Relaxed structures: TiV8Mo3

In TiV8Mo3, one Mo atom in 9 (next to 3 Mo, 1 Ti and 12 V) was replaced by Ta, W or Pb. All runs used one cell of 36 atoms, in which the atoms and the lattice relaxed.

TiV8Mo3 (P3m1), relaxed in r2SCAN:
{"group": "P3m1", "cell": {"a": 4.973, "c": 7.983}, "sites": [["Mo", "1a", 0, 0, 0.3768], ["Mo", "1c", "2/3", "1/3", 0.4971], ["Mo", "1c", "2/3", "1/3", 0.8774], ["Ti", "1a", 0, 0, 0.9999], ["V", "1b", "1/3", "2/3", 0.4367], ["V", "1b", "1/3", "2/3", 0.9369], ["V", "3d", 0.1639, 0.3277, 0.6849], ["V", "3d", 0.5027, 0.0055, 0.1885]]}

TiV8Mo3 (P3m1), relaxed in PBEsol:
{"group": "P3m1", "cell": {"a": 4.946, "c": 7.898}, "sites": [["Mo", "1a", 0, 0, 0.3771], ["Mo", "1c", "2/3", "1/3", 0.4972], ["Mo", "1c", "2/3", "1/3", 0.8772], ["Ti", "1a", 0, 0, 0], ["V", "1b", "1/3", "2/3", 0.4365], ["V", "1b", "1/3", "2/3", 0.9366], ["V", "3d", 0.1636, 0.3273, 0.6852], ["V", "3d", 0.5031, 0.0062, 0.1883]]}

TiV8Mo3 (P3m1), relaxed in r2SCAN+SOC:
{"group": "P3m1", "cell": {"a": 4.973, "c": 7.984}, "sites": [["Mo", "1a", 0, 0, 0.3768], ["Mo", "1c", "2/3", "1/3", 0.4971], ["Mo", "1c", "2/3", "1/3", 0.8774], ["Ti", "1a", 0, 0, 0.9999], ["V", "1b", "1/3", "2/3", 0.4367], ["V", "1b", "1/3", "2/3", 0.9369], ["V", "3d", 0.1639, 0.3278, 0.6849], ["V", "3d", 0.5027, 0.0055, 0.1885]]}

TiV8Mo3 (P3m1), relaxed in HSE06:
{"group": "P3m1", "cell": {"a": 4.935, "c": 7.976}, "sites": [["Mo", "1a", 0, 0, 0.6234], ["Mo", "1c", "2/3", "1/3", 0.1226], ["Mo", "1c", "2/3", "1/3", 0.503], ["Ti", "1a", 0, 0, 0.0004], ["V", "1b", "1/3", "2/3", 0.0625], ["V", "1b", "1/3", "2/3", 0.563], ["V", "3d", 0.1644, 0.3289, 0.3152], ["V", "3d", 0.502, 0.0039, 0.8115]]}

Ta substituting for Mo (next to 3 Mo, 1 Ti and 12 V) in TiV8Mo3 (P3m1), 1 in 9, relaxed in r2SCAN:
{"group": "P31m", "cell": {"a": 8.625, "c": 7.998}, "sites": [["Mo", "2b", "1/3", "2/3", 0.6233], ["Mo", "3c", 0, 0.3328, 0.5023], ["Mo", "3c", 0, 0.3335, 0.1229], ["Ta", "1a", 0, 0, 0.6234], ["Ti", "1a", 0, 0, 0.0006], ["Ti", "2b", "1/3", "2/3", 0.0008], ["V", "3c", 0, 0.4968, 0.812], ["V", "3c", 0, 0.6656, 0.563], ["V", "3c", 0, 0.6661, 0.0633], ["V", "3c", 0, 0.8352, 0.3127], ["V", "6d", 0.1648, 0.3348, 0.8125], ["V", "6d", 0.1693, 0.6657, 0.3149]]}

Ta substituting for Mo (next to 3 Mo, 1 Ti and 12 V) in TiV8Mo3 (P3m1), 1 in 9, relaxed in PBEsol:
{"group": "P31m", "cell": {"a": 8.577, "c": 7.915}, "sites": [["Mo", "2b", "1/3", "2/3", 0.377], ["Mo", "3c", 0, 0.6664, 0.8768], ["Mo", "3c", 0, 0.6669, 0.4978], ["Ta", "1a", 0, 0, 0.3766], ["Ti", "1a", 0, 0, 0.9991], ["Ti", "2b", "1/3", "2/3", 0.9993], ["V", "3c", 0, 0.1646, 0.6875], ["V", "3c", 0, 0.3338, 0.9364], ["V", "3c", 0, 0.3343, 0.437], ["V", "3c", 0, 0.5034, 0.1879], ["V", "6d", 0.1645, 0.8296, 0.1874], ["V", "6d", 0.1696, 0.5037, 0.6854]]}

Ta substituting for Mo (next to 3 Mo, 1 Ti and 12 V) in TiV8Mo3 (P3m1), 1 in 9, relaxed in r2SCAN+SOC:
{"group": "P31m", "cell": {"a": 8.624, "c": 7.998}, "sites": [["Mo", "2b", "1/3", "2/3", 0.3767], ["Mo", "3c", 0, 0.6665, 0.8771], ["Mo", "3c", 0, 0.6672, 0.4976], ["Ta", "1a", 0, 0, 0.3766], ["Ti", "1a", 0, 0, 0.9994], ["Ti", "2b", "1/3", "2/3", 0.9992], ["V", "3c", 0, 0.1648, 0.6872], ["V", "3c", 0, 0.3339, 0.9367], ["V", "3c", 0, 0.3343, 0.437], ["V", "3c", 0, 0.5032, 0.188], ["V", "6d", 0.1648, 0.83, 0.1876], ["V", "6d", 0.1693, 0.5036, 0.6851]]}

Ta substituting for Mo (next to 3 Mo, 1 Ti and 12 V) in TiV8Mo3 (P3m1), 1 in 9, relaxed in HSE06:
{"group": "P31m", "cell": {"a": 8.565, "c": 7.981}, "sites": [["Mo", "2b", "1/3", "2/3", 0.6235], ["Mo", "3c", 0, 0.3328, 0.5023], ["Mo", "3c", 0, 0.3336, 0.1229], ["Ta", "1a", 0, 0, 0.6233], ["Ti", "1a", 0, 0, 0.0007], ["Ti", "2b", "1/3", "2/3", 0.0011], ["V", "3c", 0, 0.4975, 0.8122], ["V", "3c", 0, 0.6655, 0.5629], ["V", "3c", 0, 0.6659, 0.0627], ["V", "3c", 0, 0.8346, 0.3125], ["V", "6d", 0.1655, 0.3347, 0.8127], ["V", "6d", 0.1688, 0.6656, 0.3149]]}

W substituting for Mo (next to 3 Mo, 1 Ti and 12 V) in TiV8Mo3 (P3m1), 1 in 9, relaxed in r2SCAN:
{"group": "P31m", "cell": {"a": 8.608, "c": 7.99}, "sites": [["Mo", "2b", "1/3", "2/3", 0.6232], ["Mo", "3c", 0, 0.3323, 0.5031], ["Mo", "3c", 0, 0.3332, 0.1226], ["Ti", "1a", 0, 0, 0.9999], ["Ti", "2b", "1/3", "2/3", 0], ["V", "3c", 0, 0.4973, 0.8112], ["V", "3c", 0, 0.6664, 0.0631], ["V", "3c", 0, 0.6668, 0.5632], ["V", "3c", 0, 0.8361, 0.3153], ["V", "6d", 0.1637, 0.3329, 0.8116], ["V", "6d", 0.1694, 0.6665, 0.315], ["W", "1a", 0, 0, 0.6238]]}

W substituting for Mo (next to 3 Mo, 1 Ti and 12 V) in TiV8Mo3 (P3m1), 1 in 9, relaxed in PBEsol:
{"group": "P31m", "cell": {"a": 8.561, "c": 7.907}, "sites": [["Mo", "2b", "1/3", "2/3", 0.3772], ["Mo", "3c", 0, 0.6668, 0.8772], ["Mo", "3c", 0, 0.6676, 0.4969], ["Ti", "1a", 0, 0, 0.0001], ["Ti", "2b", "1/3", "2/3", 0.0001], ["V", "3c", 0, 0.1638, 0.685], ["V", "3c", 0, 0.3333, 0.4366], ["V", "3c", 0, 0.3336, 0.9366], ["V", "3c", 0, 0.5031, 0.1886], ["V", "6d", 0.1634, 0.8305, 0.1882], ["V", "6d", 0.1697, 0.5031, 0.6853], ["W", "1a", 0, 0, 0.3766]]}

W substituting for Mo (next to 3 Mo, 1 Ti and 12 V) in TiV8Mo3 (P3m1), 1 in 9, relaxed in r2SCAN+SOC:
{"group": "P31m", "cell": {"a": 8.608, "c": 7.991}, "sites": [["Mo", "2b", "1/3", "2/3", 0.3768], ["Mo", "3c", 0, 0.6668, 0.8774], ["Mo", "3c", 0, 0.6677, 0.4968], ["Ti", "1a", 0, 0, 0.0001], ["Ti", "2b", "1/3", "2/3", 0], ["V", "3c", 0, 0.1639, 0.6847], ["V", "3c", 0, 0.3332, 0.4368], ["V", "3c", 0, 0.3336, 0.9369], ["V", "3c", 0, 0.5027, 0.1888], ["V", "6d", 0.1637, 0.8309, 0.1885], ["V", "6d", 0.1694, 0.5029, 0.685], ["W", "1a", 0, 0, 0.3763]]}

W substituting for Mo (next to 3 Mo, 1 Ti and 12 V) in TiV8Mo3 (P3m1), 1 in 9, relaxed in HSE06:
{"group": "P31m", "cell": {"a": 8.543, "c": 7.984}, "sites": [["Mo", "2b", "1/3", "2/3", 0.6235], ["Mo", "3c", 0, 0.3324, 0.5031], ["Mo", "3c", 0, 0.3332, 0.1227], ["Ti", "1a", 0, 0, 0.0002], ["Ti", "2b", "1/3", "2/3", 0.0003], ["V", "3c", 0, 0.4981, 0.8113], ["V", "3c", 0, 0.6664, 0.0625], ["V", "3c", 0, 0.6667, 0.5629], ["V", "3c", 0, 0.8354, 0.3153], ["V", "6d", 0.1646, 0.333, 0.8116], ["V", "6d", 0.1689, 0.6664, 0.3151], ["W", "1a", 0, 0, 0.624]]}

Pb substituting for Mo (next to 3 Mo, 1 Ti and 12 V) in TiV8Mo3 (P3m1), 1 in 9, relaxed in r2SCAN:
{"group": "P31m", "cell": {"a": 8.633, "c": 8.03}, "sites": [["Mo", "2b", "1/3", "2/3", 0.3758], ["Mo", "3c", 0, 0.6638, 0.4999], ["Mo", "3c", 0, 0.6665, 0.8772], ["Pb", "1a", 0, 0, 0.3681], ["Ti", "1a", 0, 0, 0.9906], ["Ti", "2b", "1/3", "2/3", 0.9994], ["V", "3c", 0, 0.167, 0.6905], ["V", "3c", 0, 0.3354, 0.4388], ["V", "3c", 0, 0.3356, 0.9376], ["V", "3c", 0, 0.503, 0.1871], ["V", "6d", 0.1668, 0.828, 0.1864], ["V", "6d", 0.1681, 0.5059, 0.6857]]}

Pb substituting for Mo (next to 3 Mo, 1 Ti and 12 V) in TiV8Mo3 (P3m1), 1 in 9, relaxed in PBEsol:
{"group": "P31m", "cell": {"a": 8.58, "c": 7.955}, "sites": [["Mo", "2b", "1/3", "2/3", 0.6238], ["Mo", "3c", 0, 0.3336, 0.123], ["Mo", "3c", 0, 0.3367, 0.5], ["Pb", "1a", 0, 0, 0.6324], ["Ti", "1a", 0, 0, 0.0098], ["Ti", "2b", "1/3", "2/3", 0.0006], ["V", "3c", 0, 0.4968, 0.8131], ["V", "3c", 0, 0.6646, 0.5611], ["V", "3c", 0, 0.6648, 0.0626], ["V", "3c", 0, 0.8334, 0.309], ["V", "6d", 0.1664, 0.3389, 0.8139], ["V", "6d", 0.1684, 0.6627, 0.314]]}

Pb substituting for Mo (next to 3 Mo, 1 Ti and 12 V) in TiV8Mo3 (P3m1), 1 in 9, relaxed in r2SCAN+SOC:
{"group": "P31m", "cell": {"a": 8.631, "c": 8.03}, "sites": [["Mo", "2b", "1/3", "2/3", 0.3759], ["Mo", "3c", 0, 0.6641, 0.4998], ["Mo", "3c", 0, 0.6666, 0.8772], ["Pb", "1a", 0, 0, 0.3679], ["Ti", "1a", 0, 0, 0.9905], ["Ti", "2b", "1/3", "2/3", 0.9994], ["V", "3c", 0, 0.167, 0.6904], ["V", "3c", 0, 0.3353, 0.4388], ["V", "3c", 0, 0.3355, 0.9377], ["V", "3c", 0, 0.5029, 0.1871], ["V", "6d", 0.1667, 0.8281, 0.1865], ["V", "6d", 0.168, 0.506, 0.6857]]}

Pb substituting for Mo (next to 3 Mo, 1 Ti and 12 V) in TiV8Mo3 (P3m1), 1 in 9, relaxed in HSE06:
{"group": "P31m", "cell": {"a": 8.583, "c": 7.99}, "sites": [["Mo", "2b", "1/3", "2/3", 0.3758], ["Mo", "3c", 0, 0.6643, 0.5002], ["Mo", "3c", 0, 0.6667, 0.877], ["Pb", "1a", 0, 0, 0.3685], ["Ti", "1a", 0, 0, 0.99], ["Ti", "2b", "1/3", "2/3", 0.9995], ["V", "3c", 0, 0.1677, 0.69], ["V", "3c", 0, 0.3348, 0.4386], ["V", "3c", 0, 0.3363, 0.9383], ["V", "3c", 0, 0.5024, 0.1876], ["V", "6d", 0.1675, 0.8293, 0.1863], ["V", "6d", 0.1675, 0.5058, 0.6855]]}
